Relaxed structures: K4HgP2

One point defect at a time was put into K4HgP2: P vacancy; Hg vacancy; P-on-Hg antisite. The perfect cell has 28 atoms. Its lattice was held, and the atoms relaxed.

K4HgP2 (R-3m), relaxed in PBE (Quantum ESPRESSO):
{"group": "R-3m", "cell": {"a": 5.7, "c": 27.292}, "sites": [["Hg", "3a", 0, 0, 0], ["K", "6c", 0, 0, 0.2073], ["K", "6c", 0, 0, 0.3912], ["P", "6c", 0, 0, 0.0885]]}

A neutral P vacancy in K4HgP2 (R-3m), 28-atom cell, relaxed in PBE (Quantum ESPRESSO):
{"group": "R3m", "cell": {"a": 11.4, "c": 27.292}, "sites": [["Hg", "3a", 0, 0, 0.0125], ["Hg", "9b", 0.1672, 0.3344, 0.3319], ["K", "3a", 0, 0, 0.2114], ["K", "3a", 0, 0, 0.3847], ["K", "3a", 0, 0, 0.6032], ["K", "3a", 0, 0, 0.7952], ["K", "9b", 0.0055, 0.5028, 0.6095], ["K", "9b", 0.0103, 0.5051, 0.388], ["K", "9b", 0.1707, 0.3415, 0.5414], ["K", "9b", 0.1765, 0.353, 0.1271], ["P", "3a", 0, 0, 0.918], ["P", "9b", 0.0007, 0.5003, 0.0874], ["P", "9b", 0.0023, 0.5012, 0.9102]]}

A neutral Hg vacancy in K4HgP2 (R-3m), 28-atom cell, spin-polarized, relaxed in PBE (Quantum ESPRESSO):
{"group": "R-3m", "cell": {"a": 11.4, "c": 27.292}, "sites": [["Hg", "9e", 0, 0.5, 0], ["K", "6c", 0, 0, 0.2101], ["K", "6c", 0, 0, 0.3921], ["K", "18h", 0.0042, 0.5021, 0.7937], ["K", "18h", 0.0127, 0.5064, 0.6131], ["P", "6c", 0, 0, 0.0873], ["P", "18h", 0.0008, 0.5004, 0.0881]]}

A neutral P-on-Hg antisite in K4HgP2 (R-3m), 28-atom cell, spin-polarized, relaxed in PBE (Quantum ESPRESSO):
28
Lattice="0 -6.5821 -9.0972 -5.7002 3.291 -9.0972 5.7002 3.291 -9.0972" pbc="T T T"
P -0.011 0.002 -25.033
K -0.004 -0.125 -21.702
K -0.007 2.951 -19.673
K -2.915 -1.691 -19.607
K 2.908 -1.691 -19.598
K -0.007 0.039 -16.552
P -0.008 -3.211 -15.787
P -2.842 1.749 -15.787
P 2.828 1.75 -15.787
K -2.86 -1.71 -14.808
K 2.844 -1.712 -14.805
K -0.009 3.314 -14.749
K -0.007 -3.374 -12.458
K -2.91 1.589 -12.518
K 2.897 1.591 -12.518
P -2.833 -1.754 -11.53
P 2.821 -1.754 -11.53
P -0.006 3.213 -11.509
K -0.006 -0.058 -10.742
Hg -2.804 -1.683 -9.103
Hg 2.79 -1.685 -9.103
Hg -0.006 3.273 -9.093
P 0.007 -5.757 -8.885
K -3.165 1.741 -8.026
K 3.154 1.74 -8.036
K -0.007 -3.153 -7.305
K -0.005 0.211 -5.975
P -0.01 -0.417 -1.594
